Relaxed structures: AuAsTe

Films of AuAsTe with (100) faces were cut to different thicknesses. Each has the bulk's composition, and bare surfaces. Indices refer to the conventional cell of the ordered crystal (C2/m). The in-plane lattice was held at the bulk's, and all atoms relaxed.

AuAsTe (C2/m), relaxed in r2SCAN:
{"group": "C2/m", "cell": {"a": 12.332, "b": 6.017, "c": 4.101, "beta": 103.01}, "sites": [["As", "4i", 0.1018, 0.5, 0.4559], ["Au", "4i", 0.2333, 0.5, 0.0182], ["Te", "4i", 0.1147, 0, 0.3938]]}

AuAsTe (C2/m), relaxed in PBEsol:
{"group": "C2/m", "cell": {"a": 12.186, "b": 5.905, "c": 4.075, "beta": 104.04}, "sites": [["As", "4i", 0.1021, 0.5, 0.4516], ["Au", "4i", 0.2353, 0.5, 0.0242], ["Te", "4i", 0.1109, 0, 0.3786]]}

The (100) surface of AuAsTe (C2/m), 5.9 Å film, relaxed in r2SCAN:
6
Lattice="6.0176 0 0 0 4.1011 0 0 0 16.5038" pbc="T T F"
Te 3.024 1.303 6.331
As 0.016 1.303 6.855
Au 3.024 3.353 8.113
Au 0.016 3.353 8.39
As 3.024 1.303 9.649
Te 0.016 1.303 10.173

The (100) surface of AuAsTe (C2/m), 5.9 Å film, relaxed in PBEsol:
6
Lattice="5.9036 0 0 0 4.075 0 0 0 16.5038" pbc="T T F"
Te 2.967 1.294 6.317
As 0.015 1.295 6.884
Au 2.967 3.332 8.09
Au 0.015 3.332 8.414
As 2.967 1.294 9.62
Te 0.015 1.295 10.187

The (100) surface of AuAsTe (C2/m), 11.8 Å film, relaxed in r2SCAN:
12
Lattice="6.0176 0 0 0 4.1011 0 0 0 22.4073" pbc="T T F"
Te 3.024 1.135 6.533
As 0.016 1.339 6.539
Au 0.016 3.36 8.054
Au 3.024 3.14 8.359
Te 0.016 1.288 9.837
As 3.024 0.988 9.968
As 3.024 0.122 12.44
Te 0.016 3.923 12.57
Au 3.024 2.071 14.048
Au 0.016 1.851 14.353
As 0.016 3.872 15.868
Te 3.024 4.076 15.874

The (100) surface of AuAsTe (C2/m), 11.8 Å film, relaxed in PBEsol:
12
Lattice="5.9036 0 0 0 4.075 0 0 0 22.4073" pbc="T T F"
Te 2.967 1.173 6.564
As 0.015 1.429 6.612
Au 0.015 3.442 8.119
Au 2.967 3.169 8.375
Te 0.015 1.382 9.904
As 2.967 1.035 9.981
As 2.967 0.068 12.427
Te 0.015 3.796 12.503
Au 2.967 2.009 14.032
Au 0.015 1.736 14.289
As 0.015 3.748 15.795
Te 2.967 4.004 15.843

The (100) surface of AuAsTe (C2/m), 17.7 Å film, relaxed in r2SCAN:
18
Lattice="6.0176 0 0 0 4.1011 0 0 0 28.3109" pbc="T T F"
Te 3.024 1.041 6.476
As 0.016 1.274 6.519
Au 0.016 3.286 8.027
Au 3.024 3.047 8.292
Te 0.016 1.21 9.817
As 3.024 0.892 9.892
As 3.024 0.026 12.342
Te 0.016 3.864 12.566
Au 3.024 1.973 13.916
Au 0.016 1.742 14.395
Te 3.024 3.952 15.745
As 0.016 3.689 15.969
As 0.016 2.823 18.419
Te 3.024 2.505 18.494
Au 0.016 0.669 20.018
Au 3.024 0.429 20.284
As 3.024 2.441 21.792
Te 0.016 2.674 21.835

The (100) surface of AuAsTe (C2/m), 17.7 Å film, relaxed in PBEsol:
18
Lattice="5.9036 0 0 0 4.075 0 0 0 28.3109" pbc="T T F"
Te 2.967 1.172 6.531
As 0.015 1.447 6.651
Au 0.015 3.454 8.149
Au 2.967 3.168 8.334
As 2.967 1.031 9.935
Te 0.015 1.394 9.935
As 2.967 0.04 12.366
Te 0.015 3.811 12.557
Au 2.967 1.986 13.932
Au 0.015 1.706 14.379
Te 2.967 3.956 15.754
As 0.015 3.652 15.945
Te 2.967 2.298 18.376
As 0.015 2.661 18.376
Au 0.015 0.524 19.977
Au 2.967 0.237 20.162
As 2.967 2.245 21.66
Te 0.015 2.52 21.78
